Computed properties of InZrTe (P4/nmm)

This crystal was built from ScZrTe (P4/nmm) by replacing Sc by In.

Structure relaxed by r2SCAN in our DFT code. Relaxed separately: PBEsol (our DFT code).

Computing times, on virtual CPUs of a shared Intel Xeon server
Method | k-points | One run
r2SCAN (our DFT code) | 10×10×5 | 1.7 min on 1 CPU
PBEsol (our DFT code) | 10×10×5 | 69 s on 1 CPU
mBEEF (VASP) | 10×10×5 | not given
r2SCAN+SOC (our DFT code) | 10×10×5 | 3.1 min on 2 CPUs
HSE06 (our DFT code) | 8×8×4 | 1.7 min on 6 CPUs
HISS (our DFT code) | 8×8×4 | 94 s on 6 CPUs
One run is the wall time to compute the 6-atom cell from scratch, at fixed geometry with those k-points, plus any analysis of its bands, orbitals and charges, which differs between methods.

A machine-learned potential finds that this structure, once disturbed, distorts and gains at least 132 meV per atom. The plasma energy is the unscreened one, from the bands' slopes on the Fermi surface, which was sampled on a fine grid of its own, and not on the k-mesh. It is not the plasmon's energy, which is shifted by transitions between bands. Among metals that have been measured, Drude fits to optical data mostly come within 10% of such values for simple and noble metals. They are up to about 40% lower for transition metals and their compounds, and lower still for strongly correlated ones. The mean over directions is a root mean square, and can be far from the value in any one direction: here the values in the basal plane and along c differ by a factor of up to 5.4. In so anisotropic a metal, the value for the direction that conducts least is rough, and can be off twofold or more. The product ρλ of resistivity and mean free path follows from the Fermi surface alone, which was sampled on a fine grid of its own, and not on the k-mesh. It assumes one mean free path λ for all electrons, and gives neither ρ nor λ by itself. The smaller it is, the less resistivity a thin film's or wire's surfaces add. As a guide to real films it is rough: among metals that have been measured, fits to resistivity against thickness match it for some, and are larger for most, at times tenfold. The mean over directions is a harmonic one, and can be far from the value in any one direction: here the values in the basal plane and along c differ more than tenfold.

Property | Method and value
Formation energy (eV/atom) | r2SCAN gives −0.390, PBEsol gives −0.329
Volume per atom (Å³) | r2SCAN gives 30.22, PBEsol gives 28.32
Drude plasma energy (mean over directions), in eV | r2SCAN gives 2.46, PBEsol gives 2.48
Resistivity times mean free path, ρλ (mean over directions), in 10⁻¹⁶ Ω m² | r2SCAN gives 37.8, PBEsol gives 35.3

It has no band gap in r2SCAN, and the states at the Fermi level are mainly Zr d. It has none in HSE06 or HISS either.

At 0 K, PBEsol finds almost no stiffness against one strain.

The crystal is tetragonal, P4/nmm (No. 129, origin choice 1), with a = 4.370 Å, c = 9.492 Å. Its sites are In 2c (1/2, 0, 0.329); Zr 2a (0, 0, 0); Te 2c (0, 1/2, 0.216).